Crystal record: Zn3CSe (P3m1)

The starting structure is that of Mg3As2 (P-3m1), with As replaced by equal parts of C and Se and Mg replaced by Zn in one ordered arrangement.

Method
PBEsol: plane-wave DFT (VASP), gave the structure
MACE-MPA-0: machine-learned potential, relaxed for itself

Computing times, on virtual CPUs of a shared server
Method | k-points | One run
PBEsol (VASP) | 13×13×6 | 3.2 min on 1 CPU
MACE-MPA-0 | n/a | under 1 s on 1 CPU
One run is the wall time to compute the 5-atom cell from scratch, at fixed geometry with those k-points, plus any analysis of its bands, orbitals and charges, which differs between methods.

A machine-learned potential finds that this structure, once disturbed, distorts and gains at least 130 meV per atom. The density of states is a broadened average over interpolated bands, and can be 20% or more from the value at the Fermi level itself. The formation energy's elemental references include diamond-cubic C.

Properties
Property | Method and value
Formation energy (eV/atom) | PBEsol gives 0.296, MACE-MPA-0 gives 0.323
Volume per atom (Å³) | PBEsol gives 14.68, MACE-MPA-0 gives 15.70
Density of states at E_F (states/eV per atom) | PBEsol gives 0.09

It has no band gap in PBEsol.

Stability
At 0 K, MACE-MPA-0 finds a vibration that is very soft or unstable. In PBEsol it is unstable against its elements.

Structure
The crystal is trigonal (P3m1). Its primitive cell in POSCAR format:
Zn3CSe
1.0
3.6325 0 0
-1.8163 3.1459 0
0 0 6.4211
C Zn Se
1 3 1
Direct
0.6667 0.3333 0.2572
0 0 0.3018
0.6667 0.3333 0.5775
0.3333 0.6667 0.0778
0 0 0.7857